Hf4SiGe3 (Pm)

Hf4SiGe3 was modelled from HfSi (Pnma) by replacing 75% of the Si by Ge in an ordered pattern.

The geometry is from r2SCAN (our DFT code, 500 eV cutoff) under symmetry constraints. Values from PBEsol (our DFT code) and the machine-learned potential PET-OMat-S follow a separate relaxation.

Computing times, on virtual CPUs of a shared AMD EPYC server
Method | k-points | One run
r2SCAN (our DFT code) | 5×9×7 | 2.3 min on 1 CPU
PBEsol (our DFT code) | 5×9×7 | 2.2 min on 1 CPU
SCAN (VASP) | 5×9×7 | not given
PET-OMat-S | n/a | under 1 s on 1 CPU
One run is the wall time to compute the 8-atom cell from scratch, at fixed geometry with those k-points, plus any analysis of its bands, orbitals and charges, which differs between methods.

The density of states is a broadened average over interpolated bands, and can be 20% or more from the value at the Fermi level itself.

The crystal is monoclinic (Pm). Its primitive cell in POSCAR format:
Hf4SiGe3
1.0
6.951 0 0.012
0 3.8706 0
0.0091 0 5.3011
Ge Si Hf
3 1 4
Direct
0.0493 0.25 0.6562
0.9508 0.75 0.3415
0.4554 0.75 0.1455
0.5453 0.25 0.8539
0.1796 0.25 0.1328
0.8163 0.75 0.864
0.3297 0.75 0.6316
0.6736 0.25 0.3745

At 0 K, r2SCAN finds no imaginary vibration at the zone centre. Its r2SCAN energy of mixing from HfSi and HfGe in the Pnma structure is +5 meV/atom.

Formation energy (eV/atom): r2SCAN gives −0.726, PBEsol gives −0.767, PET-OMat-S gives −0.666
Volume per atom (Å³): r2SCAN gives 17.83, PBEsol gives 17.51, PET-OMat-S gives 18.18
Bulk modulus (GPa): PBEsol gives 145, PET-OMat-S gives 129
Density of states within 0.4 eV of E_F (states/eV per atom): r2SCAN gives 0.25, PBEsol gives 0.27
Shear modulus (GPa): PBEsol gives 83, PET-OMat-S gives 64
Debye temperature from elasticity (K): PBEsol gives 344, PET-OMat-S gives 305

It has no band gap in r2SCAN, and the states at the Fermi level are mainly Hf d.